Relaxed structures: MoMnGaC

One point defect at a time was put into MoMnGaC: Mo-on-Ga antisite; Mo vacancy. The perfect cell has 32 atoms. Its lattice was held, and the atoms relaxed.

MoMnGaC (P63mc), spin-polarized, relaxed in r2SCAN+rVV10:
{"group": "P6_3mc", "cell": {"a": 2.981, "c": 12.647}, "sites": [["C", "2a", 0, 0, 0.4046], ["Ga", "2b", "1/3", "2/3", 0.6685], ["Mn", "2b", "1/3", "2/3", 0.326], ["Mo", "2b", "1/3", "2/3", 0.0013]]}

A neutral Mo-on-Ga antisite in MoMnGaC (P63mc), 32-atom cell, spin-polarized, relaxed in r2SCAN (doubtful: the cell, or its vacuum, may be too small for this result):
{"group": "P3m1", "cell": {"a": 5.983, "c": 12.68}, "sites": [["C", "1b", "1/3", "2/3", 0.0905], ["C", "1b", "1/3", "2/3", 0.5961], ["C", "3d", 0.3338, 0.1669, 0.093], ["C", "3d", 0.3382, 0.1691, 0.5957], ["Ga", "1c", "2/3", "1/3", 0.8314], ["Ga", "3d", 0.0026, 0.5013, 0.3316], ["Ga", "3d", 0.1653, 0.3307, 0.8318], ["Mn", "1a", 0, 0, 0.6744], ["Mn", "1c", "2/3", "1/3", 0.1722], ["Mn", "3d", 0.0012, 0.5006, 0.6765], ["Mn", "3d", 0.1672, 0.3345, 0.1718], ["Mo", "1a", 0, 0, 0.3379], ["Mo", "1a", 0, 0, 0.9986], ["Mo", "1c", "2/3", "1/3", 0.501], ["Mo", "3d", 0.1647, 0.3294, 0.5013], ["Mo", "3d", 0.5001, 0.0001, 0.9965]]}

A neutral Mo-on-Ga antisite in MoMnGaC (P63mc), 32-atom cell, spin-polarized, relaxed in PBEsol (doubtful: the cell, or its vacuum, may be too small for this result):
{"group": "P3m1", "cell": {"a": 5.924, "c": 12.532}, "sites": [["C", "1b", "1/3", "2/3", 0.097], ["C", "1b", "1/3", "2/3", 0.6027], ["C", "3d", 0.3344, 0.1672, 0.0968], ["C", "3d", 0.3345, 0.1672, 0.6007], ["Ga", "1c", "2/3", "1/3", 0.8292], ["Ga", "3d", 0.0019, 0.501, 0.3296], ["Ga", "3d", 0.1669, 0.3339, 0.8291], ["Mn", "1a", 0, 0, 0.6721], ["Mn", "1c", "2/3", "1/3", 0.1711], ["Mn", "3d", 0.0004, 0.5002, 0.6706], ["Mn", "3d", 0.1653, 0.3305, 0.1697], ["Mo", "1a", 0, 0, 0.3357], ["Mo", "1a", 0, 0, 0.9982], ["Mo", "1c", "2/3", "1/3", 0.5007], ["Mo", "3d", 0.0012, 0.5006, 0.9984], ["Mo", "3d", 0.1661, 0.3321, 0.5016]]}

A neutral Mo-on-Ga antisite in MoMnGaC (P63mc), 32-atom cell, spin-polarized, relaxed in r2SCAN+rVV10 (doubtful: the cell, or its vacuum, may be too small for this result):
{"group": "P3m1", "cell": {"a": 5.962, "c": 12.647}, "sites": [["C", "1b", "1/3", "2/3", 0.0909], ["C", "1b", "1/3", "2/3", 0.5969], ["C", "3d", 0.3339, 0.167, 0.0935], ["C", "3d", 0.3382, 0.1691, 0.5962], ["Ga", "1c", "2/3", "1/3", 0.8311], ["Ga", "3d", 0.0027, 0.5014, 0.3313], ["Ga", "3d", 0.1653, 0.3306, 0.8315], ["Mn", "1a", 0, 0, 0.6746], ["Mn", "1c", "2/3", "1/3", 0.1725], ["Mn", "3d", 0.0009, 0.5005, 0.6767], ["Mn", "3d", 0.1673, 0.3345, 0.172], ["Mo", "1a", 0, 0, 0.3378], ["Mo", "1a", 0, 0, 0.9982], ["Mo", "1c", "2/3", "1/3", 0.5004], ["Mo", "3d", 0.1649, 0.3299, 0.5009], ["Mo", "3d", 0.5001, 0.0001, 0.9961]]}

A neutral Mo vacancy in MoMnGaC (P63mc), 32-atom cell, spin-polarized, relaxed in r2SCAN:
{"group": "P3m1", "cell": {"a": 5.983, "c": 12.68}, "sites": [["C", "1b", "1/3", "2/3", 0.0916], ["C", "1b", "1/3", "2/3", 0.5939], ["C", "3d", 0.3316, 0.1658, 0.0917], ["C", "3d", 0.3332, 0.1666, 0.5949], ["Ga", "1a", 0, 0, 0.3308], ["Ga", "1c", "2/3", "1/3", 0.8364], ["Ga", "3d", 0.0004, 0.5002, 0.3295], ["Ga", "3d", 0.1579, 0.3158, 0.8383], ["Mn", "1a", 0, 0, 0.6748], ["Mn", "1c", "2/3", "1/3", 0.1714], ["Mn", "3d", 0.001, 0.5005, 0.6749], ["Mn", "3d", 0.1607, 0.3214, 0.1683], ["Mo", "1c", "2/3", "1/3", 0.4989], ["Mo", "3d", 0.1666, 0.3331, 0.4989], ["Mo", "3d", 0.5033, 0.0067, 0.0033]]}

A neutral Mo vacancy in MoMnGaC (P63mc), 32-atom cell, spin-polarized, relaxed in PBEsol:
{"group": "P3m1", "cell": {"a": 5.924, "c": 12.532}, "sites": [["C", "1b", "1/3", "2/3", 0.0962], ["C", "1b", "1/3", "2/3", 0.5985], ["C", "3d", 0.3252, 0.1626, 0.0927], ["C", "3d", 0.3322, 0.1661, 0.5996], ["Ga", "1a", 0, 0, 0.329], ["Ga", "1c", "2/3", "1/3", 0.8334], ["Ga", "3d", 0.1634, 0.3269, 0.8344], ["Ga", "3d", 0.5007, 0.0015, 0.3285], ["Mn", "1a", 0, 0, 0.6748], ["Mn", "1c", "2/3", "1/3", 0.1688], ["Mn", "3d", 0.0004, 0.5002, 0.6723], ["Mn", "3d", 0.1612, 0.3225, 0.1679], ["Mo", "1c", "2/3", "1/3", 0.5002], ["Mo", "3d", 0.1662, 0.3325, 0.5001], ["Mo", "3d", 0.5033, 0.0065, 0.0032]]}

A neutral Mo vacancy in MoMnGaC (P63mc), 32-atom cell, spin-polarized, relaxed in r2SCAN+rVV10:
{"group": "P3m1", "cell": {"a": 5.962, "c": 12.647}, "sites": [["C", "1b", "1/3", "2/3", 0.0921], ["C", "1b", "1/3", "2/3", 0.5943], ["C", "3d", 0.3305, 0.1652, 0.0915], ["C", "3d", 0.3331, 0.1666, 0.5955], ["Ga", "1a", 0, 0, 0.3305], ["Ga", "1c", "2/3", "1/3", 0.836], ["Ga", "3d", 0.0003, 0.5001, 0.3293], ["Ga", "3d", 0.1579, 0.3159, 0.8381], ["Mn", "1a", 0, 0, 0.675], ["Mn", "1c", "2/3", "1/3", 0.1715], ["Mn", "3d", 0.0012, 0.5006, 0.6753], ["Mn", "3d", 0.1609, 0.3219, 0.1687], ["Mo", "1c", "2/3", "1/3", 0.4986], ["Mo", "3d", 0.1665, 0.3331, 0.4986], ["Mo", "3d", 0.5033, 0.0065, 0.0028]]}
